Relaxed structures: Al5P3Sb2

Films of Al5P3Sb2 with (11-20) faces were cut to different thicknesses. Each has the bulk's composition, and bare surfaces. Indices refer to the conventional cell of the ordered crystal (R3m). The in-plane lattice was held at the bulk's, and all atoms relaxed.

The (11-20) surface of Al5P3Sb2 (R3m), 4.1 Å film, relaxed in PBE (VASP):
20
Lattice="16.9582 0 0 -0.9864 7.0148 0 0 0 15.045" pbc="T T F"
Sb 11.825 5.508 5.991
Sb 4.825 6.787 5.987
P 15.835 1.299 6.502
P 8.812 2.631 6.482
P 1.788 3.938 6.509
Al 2.568 6.031 7.235
Al 13.734 0.638 7.306
Al 6.72 1.936 7.282
Al -0.319 3.341 7.326
Al 9.585 4.718 7.253
Al 13.241 4.146 7.739
Al -0.812 6.848 7.719
Al 10.078 1.211 7.792
Al 3.062 2.523 7.81
Al 6.226 5.444 7.763
P 2.281 0.43 8.536
P 15.342 4.807 8.543
P 8.319 6.139 8.563
Sb 12.318 2.001 9.054
Sb 5.318 3.28 9.058

The (11-20) surface of Al5P3Sb2 (R3m), 6.1 Å film, relaxed in PBE (VASP):
30
Lattice="16.9582 0 0 -0.9864 7.0148 0 0 0 17.09" pbc="T T F"
Sb 12.035 5.201 6.041
Sb 4.983 6.55 6.041
P 8.969 2.498 6.443
P 16.102 1.101 6.458
P 1.836 3.87 6.451
Al 13.848 0.583 6.819
Al 6.725 1.956 6.808
Al -0.363 3.334 7.013
Al 9.545 4.727 6.963
Al 2.489 6.082 6.961
Al 16.869 0.15 8.545
P 2.32 0.462 8.545
Al 9.681 1.564 8.545
Sb 12.359 1.936 8.545
Al 2.583 2.927 8.545
Sb 5.255 3.316 8.545
Al 12.973 4.538 8.545
P 15.388 4.743 8.545
Al 5.936 5.903 8.545
P 8.363 6.126 8.545
Al -0.363 3.334 10.077
Al 9.545 4.727 10.127
Al 2.489 6.082 10.129
Al 13.848 0.583 10.271
Al 6.725 1.956 10.282
P 16.102 1.101 10.632
P 8.969 2.498 10.647
P 1.836 3.87 10.639
Sb 12.035 5.201 11.049
Sb 4.983 6.55 11.049

The (11-20) surface of Al5P3Sb2 (R3m), 8.2 Å film, relaxed in PBE (VASP):
40
Lattice="16.9582 0 0 -0.9864 7.0148 0 0 0 19.135" pbc="T T F"
Sb 12.04 5.219 5.894
Sb 4.915 6.588 5.887
P 16.065 1.122 6.511
P 8.994 2.474 6.51
P 1.89 3.849 6.536
Al 13.836 0.515 6.916
Al 6.762 1.871 6.901
Al 9.66 4.677 7.078
Al 2.548 6.048 7.104
Al -0.287 3.304 7.176
Al 6.013 5.792 8.233
Al 13.073 4.44 8.275
Al 16.869 0.101 8.497
Al 9.722 1.476 8.531
Al 2.699 2.84 8.524
P 8.391 6.059 8.549
P 2.305 0.415 8.604
Sb 12.39 1.895 8.632
Sb 5.361 3.249 8.646
P 15.444 4.708 8.611
P 15.937 1.2 10.524
P 1.812 3.922 10.531
Sb 11.897 5.402 10.503
Sb 4.868 6.756 10.489
P 8.884 2.552 10.586
Al 16.376 3.609 10.638
Al 9.229 4.984 10.604
Al 2.206 6.348 10.611
Al 13.567 0.932 10.86
Al 6.506 2.285 10.902
Al 3.041 2.541 12.031
Al -0.78 6.811 11.959
Al 10.154 1.169 12.057
Al 13.342 4.023 12.219
Al 6.269 5.379 12.234
P 2.384 0.342 12.599
P 15.572 4.629 12.624
P 8.501 5.981 12.625
Sb 12.533 1.712 13.241
Sb 5.408 3.081 13.248
